Cs2Al2P2S (C2/m)

The starting structure is a calculated one from the Alexandria database (agm004556475).

r2SCAN: meta-GGA DFT (VASP), gave the structure
HSE06: hybrid DFT (VASP), at the r2SCAN geometry

Computing times, on virtual CPUs of a shared Intel Xeon server
Method | k-points | One run
r2SCAN (VASP) | 7×7×7 | 5.8 min on 1 CPU
LAK (VASP) | 7×7×7 | 7.8 min on 1 CPU
B1WC (VASP) | 4×4×4 | 3.2 min on 8 CPUs
HSE06 (VASP) | 4×4×4 | 3.5 min on 8 CPUs
One run is the wall time to compute the 7-atom cell from scratch, at fixed geometry with those k-points, plus any analysis of its bands, orbitals and charges, which differs between methods.

The formation energy's elemental references include orthorhombic P and the S8 molecule. For the thermal conductivity, force constants were fitted to randomly displaced supercells, with k-meshes of their own, for the phonons' Boltzmann equation with three-phonon, four-phonon and isotope scattering. The crystal is perfect, ordered and at its 0 K volume, and conduction and scattering by electrons are left out. With r2SCAN or PBEsol, half of about 90 measured crystals came within a fifth and nine in ten within a factor of 2, not counting the softest and most anharmonic, for which no value is given. Heat that tunnels between modes is added, by Wigner's formula. Where no program gave Born charges under r2SCAN, PBEsol's were used, which in eleven tests changed a value by up to 4%. A learned potential lacks long-range dipole forces, and is typically 10 to 25% from DFT.

data_Cs2Al2P2S
_symmetry_space_group_name_H-M 'C2/m'
_symmetry_Int_Tables_number 12
_cell_length_a 13.086
_cell_length_b 3.973
_cell_length_c 8.768
_cell_angle_alpha 90
_cell_angle_beta 120.85
_cell_angle_gamma 90
loop_
_atom_site_label
_atom_site_fract_x
_atom_site_fract_y
_atom_site_fract_z
Al1 0.1904 0 0.0552
P1 0.2029 0 0.791
S1 0 0 0
Cs1 0.5746 0 0.3568

At 0 K, r2SCAN finds no imaginary vibration at the zone centre.

Property | Method and value
Band gap (eV) | r2SCAN gives 2.18, HSE06 gives 2.59
Formation energy (eV/atom) | r2SCAN gives −0.969
Volume per atom (Å³) | r2SCAN gives 27.96
Mean lattice thermal conductivity at 300 K (W/(m K)) | r2SCAN gives 2.82

In r2SCAN the gap is indirect; the valence edge is mainly P p and S p. The machine-learned potential PET-OMat-S disagrees on the mean lattice thermal conductivity at 300 K, giving 1.81 W/(m K). PBEsol in the program VASP disagrees on the mean lattice thermal conductivity at 300 K, giving 1.97 W/(m K).